Relaxed structures: GaAlInN3

The amount of C in GaAlInN3 was varied, by putting it in place of one N atom (next to 3 Ga and 3 In) in cells of 24 and 12 atoms. In each cell the atoms and the lattice relaxed.

C substituting for N (next to 3 Ga and 3 In) in GaAlInN3 (P3m1), 8.33% C, spin-polarized, relaxed in PBEsol (VASP):
{"group": "P3m1", "cell": {"a": 6.091, "c": 7.599}, "sites": [["Al", "1a", 0, 0, 0.325], ["Al", "3d", 0.0001, 0.5, 0.3253], ["C", "1a", 0, 0, 0.8547], ["Ga", "1b", "1/3", "2/3", 0.0112], ["Ga", "3d", 0.3337, 0.1668, 0.0125], ["In", "1c", "2/3", "1/3", 0.6633], ["In", "3d", 0.166, 0.3319, 0.6621], ["N", "1b", "1/3", "2/3", 0.4766], ["N", "1c", "2/3", "1/3", 0.1693], ["N", "3d", 0.0004, 0.5002, 0.8545], ["N", "3d", 0.1687, 0.3375, 0.1778], ["N", "3d", 0.3365, 0.1682, 0.4678]]}

C substituting for N (next to 3 Ga and 3 In) in GaAlInN3 (P3m1), 16.7% C, spin-polarized, relaxed in PBEsol (VASP):
12
Lattice="3.0427 0 0 -1.5214 2.6351 0 0 0 15.3243" pbc="T T T"
Ga 0 0 0.066
N 1.521 0.878 1.285
Al 0 1.757 2.434
N 0 0 3.519
In 1.521 0.878 5.005
C 0 1.757 6.545
Ga 0 0 7.831
N 1.521 0.878 9.085
Al 0 1.757 10.22
N 0 0 11.315
In 1.521 0.878 12.775
N 0 1.757 14.204
